Relaxed structures: RuAl2

In RuAl2, one Al atom in 16 was replaced by Zn, Cd or Hg. All runs used one cell of 24 atoms, in which the atoms and the lattice relaxed.

Zn substituting for Al in RuAl2 (Fddd), 1 in 16, relaxed in r2SCAN (VASP):
24
Lattice="-4.6985 3.9808 4.4204 -4.6792 -3.9808 -4.3996 -4.6985 -3.9808 4.4204" pbc="T T T"
Al -5.811 -4.573 -2.192
Al -7.017 -5.337 0.002
Ru -4.708 -3.983 0.036
Al -7.034 -2.62 0.02
Al -9.377 -1.375 0.022
Al -4.705 -1.356 0.024
Ru -2.34 -0.012 0.009
Al -9.352 -6.611 0.061
Ru -10.597 -5.948 2.23
Al -8.21 -4.648 2.223
Al -10.559 -3.337 2.212
Al -5.862 -3.337 2.235
Ru -8.21 -2.031 2.223
Ru -3.521 -1.991 2.213
Al -5.911 -0.593 2.218
Zn -8.21 0.649 2.223
Al -3.521 0.617 2.213
Ru -11.713 -3.983 4.41
Al -9.386 -2.62 4.426
Al -7.044 -1.375 4.424
Ru -4.703 -0.012 4.416
Al -7.069 1.35 4.385
Ru -10.522 -1.967 6.636
Al -8.22 -0.634 6.633

Zn substituting for Al in RuAl2 (Fddd), 1 in 16, relaxed in PBEsol (VASP):
24
Lattice="-4.6945 3.9787 4.4157 -4.6742 -3.9787 -4.3939 -4.6945 -3.9787 4.4157" pbc="T T T"
Al -5.802 -4.569 -2.189
Al -7.01 -5.335 0.002
Ru -4.703 -3.98 0.037
Al -7.027 -2.618 0.022
Al -9.368 -1.375 0.023
Al -4.701 -1.356 0.026
Ru -2.338 -0.011 0.01
Al -9.341 -6.607 0.065
Ru -10.586 -5.945 2.23
Al -8.203 -4.65 2.222
Al -10.549 -3.336 2.209
Al -5.857 -3.336 2.234
Ru -8.203 -2.03 2.222
Ru -3.518 -1.991 2.211
Al -5.909 -0.59 2.216
Zn -8.203 0.645 2.222
Al -3.518 0.614 2.211
Ru -11.703 -3.98 4.406
Al -9.378 -2.618 4.421
Al -7.037 -1.375 4.42
Ru -4.698 -0.011 4.412
Al -7.064 1.351 4.378
Ru -10.514 -1.966 6.629
Al -8.213 -0.633 6.626

Zn substituting for Al in RuAl2 (Fddd), 1 in 16, relaxed in PBE (CP2K):
24
Lattice="-4.7275 4.017 4.4499 -4.7068 -4.017 -4.4276 -4.7275 -4.017 4.4499" pbc="T T T"
Al -5.85 -4.62 -2.204
Al -7.061 -5.385 0.005
Ru -4.738 -4.019 0.04
Al -7.076 -2.646 0.021
Al -9.431 -1.381 0.025
Al -4.732 -1.368 0.023
Ru -2.354 -0.01 0.009
Al -9.411 -6.669 0.06
Ru -10.663 -6.002 2.245
Al -8.26 -4.691 2.239
Al -10.623 -3.368 2.228
Al -5.898 -3.368 2.25
Ru -8.26 -2.052 2.239
Ru -3.543 -2.009 2.228
Al -5.943 -0.603 2.232
Zn -8.26 0.648 2.239
Al -3.543 0.625 2.228
Ru -11.782 -4.019 4.438
Ru -4.732 -0.01 4.446
Al -7.109 1.365 4.418
Al -9.444 -2.646 4.457
Al -7.089 -1.381 4.453
Ru -10.585 -1.985 6.683
Al -8.271 -0.643 6.678

Cd substituting for Al in RuAl2 (Fddd), 1 in 16, relaxed in r2SCAN (VASP):
24
Lattice="-4.7412 4.01 4.4575 -4.7002 -4.01 -4.4136 -4.7412 -4.01 4.4575" pbc="T T T"
Al -5.9 -4.647 -2.174
Al -7.07 -5.391 0.04
Al -7.082 -2.642 0.038
Al -4.732 -1.381 0.015
Ru -2.347 -0.006 0.018
Ru -4.784 -4.029 0.089
Al -9.419 -1.36 0.055
Ru -3.551 -1.999 2.234
Al -5.902 -0.637 2.229
Al -3.551 0.634 2.234
Ru -10.721 -5.986 2.254
Al -8.272 -4.631 2.256
Al -10.628 -3.39 2.26
Al -5.915 -3.39 2.252
Ru -8.272 -2.091 2.256
Cd -8.272 0.667 2.256
Ru -11.759 -4.029 4.424
Al -4.759 -2.604 4.435
Al -9.461 -2.642 4.475
Al -7.124 -1.36 4.458
Ru -4.755 -0.006 4.451
Al -7.084 1.406 4.491
Ru -10.563 -1.976 6.716
Al -8.292 -0.641 6.692

Cd substituting for Al in RuAl2 (Fddd), 1 in 16, relaxed in PBEsol (VASP):
24
Lattice="-4.7359 4.0045 4.4508 -4.6973 -4.0045 -4.4093 -4.7359 -4.0045 4.4508" pbc="T T T"
Al -5.889 -4.632 -2.173
Al -7.063 -5.387 0.036
Al -7.076 -2.641 0.036
Al -4.728 -1.382 0.016
Ru -2.346 -0.005 0.017
Ru -4.779 -4.025 0.087
Al -9.41 -1.361 0.053
Ru -10.708 -5.977 2.25
Ru -3.547 -1.996 2.231
Al -5.903 -0.628 2.225
Al -3.547 0.632 2.231
Al -8.264 -4.631 2.251
Al -10.617 -3.382 2.251
Al -5.91 -3.382 2.251
Ru -8.264 -2.087 2.251
Cd -8.264 0.663 2.251
Ru -11.748 -4.025 4.415
Al -4.751 -2.603 4.435
Al -7.117 -1.361 4.45
Ru -4.748 -0.005 4.444
Al -9.452 -2.641 4.467
Al -7.079 1.402 4.477
Ru -10.555 -1.972 6.704
Al -8.283 -0.636 6.681

Cd substituting for Al in RuAl2 (Fddd), 1 in 16, relaxed in PBE (CP2K):
24
Lattice="-4.7708 4.0478 4.4869 -4.7281 -4.0478 -4.441 -4.7708 -4.0478 4.4869" pbc="T T T"
Al -5.938 -4.695 -2.186
Al -7.114 -5.441 0.043
Al -7.125 -2.669 0.04
Al -4.76 -1.394 0.014
Ru -2.361 -0.004 0.019
Ru -4.817 -4.068 0.093
Al -9.473 -1.369 0.057
Ru -3.573 -2.016 2.249
Al -5.936 -0.647 2.243
Al -3.573 0.643 2.249
Ru -10.788 -6.042 2.27
Al -8.322 -4.677 2.272
Al -10.691 -3.422 2.275
Al -5.953 -3.422 2.269
Ru -8.322 -2.114 2.272
Cd -8.322 0.668 2.272
Ru -11.828 -4.068 4.451
Al -9.519 -2.669 4.504
Al -4.792 -2.625 4.461
Al -7.171 -1.369 4.487
Ru -4.785 -0.004 4.479
Al -7.125 1.423 4.524
Al -8.344 -0.648 6.736
Ru -10.627 -1.994 6.761

Hg substituting for Al in RuAl2 (Fddd), 1 in 16, relaxed in r2SCAN (VASP):
24
Lattice="-4.7519 4.0175 4.4616 -4.7025 -4.0175 -4.4085 -4.7519 -4.0175 4.4616" pbc="T T T"
Al -5.897 -4.651 -2.175
Al -7.072 -5.391 0.035
Al -7.093 -2.647 0.046
Al -4.746 -1.373 0.031
Ru -2.35 -0.009 0.021
Ru -4.799 -4.041 0.099
Al -9.434 -1.373 0.058
Ru -3.558 -2.004 2.237
Al -5.921 -0.633 2.241
Al -3.558 0.635 2.237
Ru -10.752 -5.988 2.27
Al -8.285 -4.651 2.264
Al -10.643 -3.397 2.267
Al -5.927 -3.397 2.261
Ru -8.285 -2.111 2.264
Hg -8.285 0.68 2.264
Ru -11.771 -4.041 4.429
Al -4.767 -2.608 4.443
Al -9.477 -2.647 4.482
Al -7.136 -1.373 4.47
Ru -4.766 -0.009 4.454
Al -7.101 1.41 4.493
Ru -10.569 -1.971 6.719
Al -8.31 -0.64 6.699

Hg substituting for Al in RuAl2 (Fddd), 1 in 16, relaxed in PBEsol (VASP):
24
Lattice="-4.7461 4.0141 4.4557 -4.6971 -4.0141 -4.4032 -4.7461 -4.0141 4.4557" pbc="T T T"
Al -5.886 -4.642 -2.171
Al -7.065 -5.389 0.035
Al -7.084 -2.644 0.046
Al -4.739 -1.375 0.031
Ru -2.348 -0.007 0.021
Ru -4.793 -4.037 0.099
Al -9.422 -1.371 0.059
Ru -3.553 -2.002 2.234
Al -5.918 -0.628 2.237
Al -3.553 0.632 2.234
Ru -10.736 -5.984 2.268
Al -8.275 -4.653 2.261
Al -10.629 -3.393 2.261
Al -5.921 -3.393 2.261
Ru -8.275 -2.109 2.261
Hg -8.275 0.672 2.261
Ru -11.756 -4.037 4.423
Al -4.759 -2.604 4.442
Ru -4.759 -0.007 4.448
Al -9.466 -2.644 4.475
Al -7.128 -1.371 4.462
Al -7.094 1.41 4.483
Ru -10.56 -1.969 6.709
Al -8.299 -0.637 6.69

Hg substituting for Al in RuAl2 (Fddd), 1 in 16, relaxed in PBE (CP2K):
24
Lattice="-4.7811 4.0546 4.4877 -4.7333 -4.0546 -4.4364 -4.7811 -4.0546 4.4877" pbc="T T T"
Al -5.938 -4.698 -2.189
Al -7.118 -5.443 0.037
Al -7.138 -2.676 0.045
Al -4.775 -1.389 0.027
Ru -2.365 -0.007 0.02
Ru -4.832 -4.08 0.099
Al -9.489 -1.379 0.058
Ru -10.82 -6.044 2.281
Al -8.337 -4.693 2.276
Al -10.709 -3.427 2.278
Al -5.965 -3.427 2.274
Ru -8.337 -2.13 2.276
Ru -3.58 -2.022 2.25
Al -5.955 -0.643 2.253
Al -3.58 0.645 2.25
Hg -8.337 0.683 2.276
Ru -11.843 -4.08 4.452
Al -9.536 -2.676 4.507
Al -4.802 -2.627 4.466
Al -7.185 -1.379 4.494
Ru -4.795 -0.007 4.48
Al -7.138 1.427 4.522
Al -8.361 -0.647 6.738
Ru -10.635 -1.989 6.758
